Ti2RhPtSi2 (P-6m2)

This crystal was built from Ti2RhPtGa2 (P-6m2) by replacing Ga by Si.

Method
The geometry is from PBEsol (our DFT code, 420 eV cutoff) under symmetry constraints. Values from the hybrid HSE06 (our DFT code) and the machine-learned potential SevenNet-l3i5 follow a separate relaxation.

Computing times, on virtual CPUs of a shared AMD EPYC server
Method | k-points | One run
PBEsol (our DFT code) | 10×10×7 | 37 s on 1 CPU
r2SCAN (our DFT code) | 10×10×7 | 33 s on 1 CPU
MS-PBEl (VASP) | 10×10×7 | not given
HSE06 (our DFT code) | 8×8×6 | 70 s on 4 CPUs
SevenNet-l3i5 | n/a | under 1 s on 1 CPU
One run is the wall time to compute the 6-atom cell from scratch, at fixed geometry with those k-points, plus any analysis of its bands, orbitals and charges, which differs between methods.

HSE06 tends to make a metal's bands too wide and its moments too large, so a GGA is often nearer to measurement. The density of states is a broadened average over interpolated bands, and can be 20% or more from the value at the Fermi level itself.

Structure
The crystal is hexagonal, P-6m2 (No. 187), with a = 4.254 Å, c = 5.370 Å. Its sites are Ti 2g (0, 0, 0.244); Si 1d (1/3, 2/3, 1/2), 1e (2/3, 1/3, 0); Rh 1c (1/3, 2/3, 0); Pt 1f (2/3, 1/3, 1/2).

Properties
Property | Method and value
Formation energy (eV/atom) | PBEsol gives −0.932, HSE06 gives −1.001, SevenNet-l3i5 gives −0.885
Volume per atom (Å³) | PBEsol gives 14.02, HSE06 gives 14.14, SevenNet-l3i5 gives 14.74
Bulk modulus (GPa) | PBEsol gives 202, HSE06 gives 204, SevenNet-l3i5 gives 176
Density of states at E_F (states/eV per atom) | PBEsol gives 0.64, HSE06 gives 0.46
Shear modulus (GPa) | PBEsol gives 62, HSE06 gives 63, SevenNet-l3i5 gives 43
Debye temperature from elasticity (K) | PBEsol gives 368, HSE06 gives 372, SevenNet-l3i5 gives 310
Highest phonon at Γ (cm⁻¹) | PBEsol gives 352, HSE06 gives 353, SevenNet-l3i5 gives 365

It has no band gap in PBEsol, and the states at the Fermi level are mainly Ti d. It has none in HSE06 either.

Stability
At 0 K, PBEsol finds no imaginary vibration at the zone centre, though SevenNet-l3i5 finds it unstable, with imaginary vibration at the zone centre (down to 123i cm⁻¹).